Relaxed structures: InNa3Se2

Hydrostatic pressure was applied to InNa3Se2. The atoms and the lattice relaxed at each pressure.

InNa3Se2 (Pmmm), unstable to distortion according to a learned potential, relaxed in PBE (GPAW) (doubtful: the k-mesh, or the interpolation on it, may be too coarse):
{"group": "Pmmm", "cell": {"a": 4.178, "b": 5.477, "c": 8.515}, "sites": [["In", "1c", 0, 0, 0.5], ["Na", "1a", 0, 0, 0], ["Na", "2t", 0.5, 0.5, 0.2407], ["Se", "1e", 0, 0.5, 0], ["Se", "1g", 0, 0.5, 0.5]]}

InNa3Se2 (Pmmm), unstable to distortion according to a learned potential, relaxed in WC (SIESTA) (doubtful: the k-mesh, or the interpolation on it, may be too coarse):
{"group": "Pmmm", "cell": {"a": 4.101, "b": 5.434, "c": 8.402}, "sites": [["In", "1c", 0, 0, 0.5], ["Na", "1a", 0, 0, 0], ["Na", "2t", 0.5, 0.5, 0.2421], ["Se", "1e", 0, 0.5, 0], ["Se", "1g", 0, 0.5, 0.5]]}

InNa3Se2 (Pmmm), at 0.5 GPa, relaxed in r2SCAN (our DFT code) (doubtful: the k-mesh, or the interpolation on it, may be too coarse):
{"group": "Pmmm", "cell": {"a": 4.082, "b": 5.378, "c": 8.348}, "sites": [["In", "1c", 0, 0, 0.5], ["Na", "1a", 0, 0, 0], ["Na", "2t", 0.5, 0.5, 0.2421], ["Se", "1e", 0, 0.5, 0], ["Se", "1g", 0, 0.5, 0.5]]}

InNa3Se2 (Pmmm), at 0.5 GPa, relaxed in LDA (Quantum ESPRESSO) (doubtful: the k-mesh, or the interpolation on it, may be too coarse):
{"group": "Pmmm", "cell": {"a": 3.979, "b": 5.263, "c": 8.174}, "sites": [["In", "1c", 0, 0, 0.5], ["Na", "1a", 0, 0, 0], ["Na", "2t", 0.5, 0.5, 0.2421], ["Se", "1e", 0, 0.5, 0], ["Se", "1g", 0, 0.5, 0.5]]}

InNa3Se2 (Pmmm), at 0.5 GPa, relaxed in WC (SIESTA) (doubtful: the k-mesh, or the interpolation on it, may be too coarse):
{"group": "Pmmm", "cell": {"a": 4.061, "b": 5.401, "c": 8.327}, "sites": [["In", "1c", 0, 0, 0.5], ["Na", "1a", 0, 0, 0], ["Na", "2t", 0.5, 0.5, 0.2425], ["Se", "1e", 0, 0.5, 0], ["Se", "1g", 0, 0.5, 0.5]]}

InNa3Se2 (Pmmm), at 1 GPa, relaxed in r2SCAN (our DFT code) (doubtful: the k-mesh, or the interpolation on it, may be too coarse):
{"group": "Pmmm", "cell": {"a": 4.045, "b": 5.346, "c": 8.28}, "sites": [["In", "1c", 0, 0, 0.5], ["Na", "1a", 0, 0, 0], ["Na", "2t", 0.5, 0.5, 0.2425], ["Se", "1e", 0, 0.5, 0], ["Se", "1g", 0, 0.5, 0.5]]}

InNa3Se2 (Pmmm), at 1 GPa, relaxed in LDA (Quantum ESPRESSO) (doubtful: the k-mesh, or the interpolation on it, may be too coarse):
{"group": "Pmmm", "cell": {"a": 3.95, "b": 5.245, "c": 8.107}, "sites": [["In", "1c", 0, 0, 0.5], ["Na", "1a", 0, 0, 0], ["Na", "2t", 0.5, 0.5, 0.2427], ["Se", "1e", 0, 0.5, 0], ["Se", "1g", 0, 0.5, 0.5]]}

InNa3Se2 (Pmmm), at 1 GPa, relaxed in WC (SIESTA) (doubtful: the k-mesh, or the interpolation on it, may be too coarse):
{"group": "Pmmm", "cell": {"a": 4.023, "b": 5.368, "c": 8.263}, "sites": [["In", "1c", 0, 0, 0.5], ["Na", "1a", 0, 0, 0], ["Na", "2t", 0.5, 0.5, 0.2427], ["Se", "1e", 0, 0.5, 0], ["Se", "1g", 0, 0.5, 0.5]]}

InNa3Se2 (Pmmm), at 2 GPa, relaxed in r2SCAN (our DFT code) (doubtful: the k-mesh, or the interpolation on it, may be too coarse):
{"group": "Pmmm", "cell": {"a": 3.988, "b": 5.301, "c": 8.163}, "sites": [["In", "1c", 0, 0, 0.5], ["Na", "1a", 0, 0, 0], ["Na", "2t", 0.5, 0.5, 0.243], ["Se", "1e", 0, 0.5, 0], ["Se", "1g", 0, 0.5, 0.5]]}

InNa3Se2 (Pmmm), at 2 GPa, relaxed in LDA (Quantum ESPRESSO) (doubtful: the k-mesh, or the interpolation on it, may be too coarse):
{"group": "Pmmm", "cell": {"a": 3.902, "b": 5.211, "c": 7.995}, "sites": [["In", "1c", 0, 0, 0.5], ["Na", "1a", 0, 0, 0], ["Na", "2t", 0.5, 0.5, 0.2435], ["Se", "1e", 0, 0.5, 0], ["Se", "1g", 0, 0.5, 0.5]]}

InNa3Se2 (Pmmm), at 2 GPa, relaxed in PBE (GPAW) (doubtful: the k-mesh, or the interpolation on it, may be too coarse):
{"group": "Pmmm", "cell": {"a": 4.021, "b": 5.339, "c": 8.225}, "sites": [["In", "1c", 0, 0, 0.5], ["Na", "1a", 0, 0, 0], ["Na", "2t", 0.5, 0.5, 0.2424], ["Se", "1e", 0, 0.5, 0], ["Se", "1g", 0, 0.5, 0.5]]}

InNa3Se2 (Pmmm), at 2 GPa, relaxed in WC (SIESTA) (doubtful: the k-mesh, or the interpolation on it, may be too coarse):
{"group": "Pmmm", "cell": {"a": 3.961, "b": 5.312, "c": 8.143}, "sites": [["In", "1c", 0, 0, 0.5], ["Na", "1a", 0, 0, 0], ["Na", "2t", 0.5, 0.5, 0.2434], ["Se", "1e", 0, 0.5, 0], ["Se", "1g", 0, 0.5, 0.5]]}
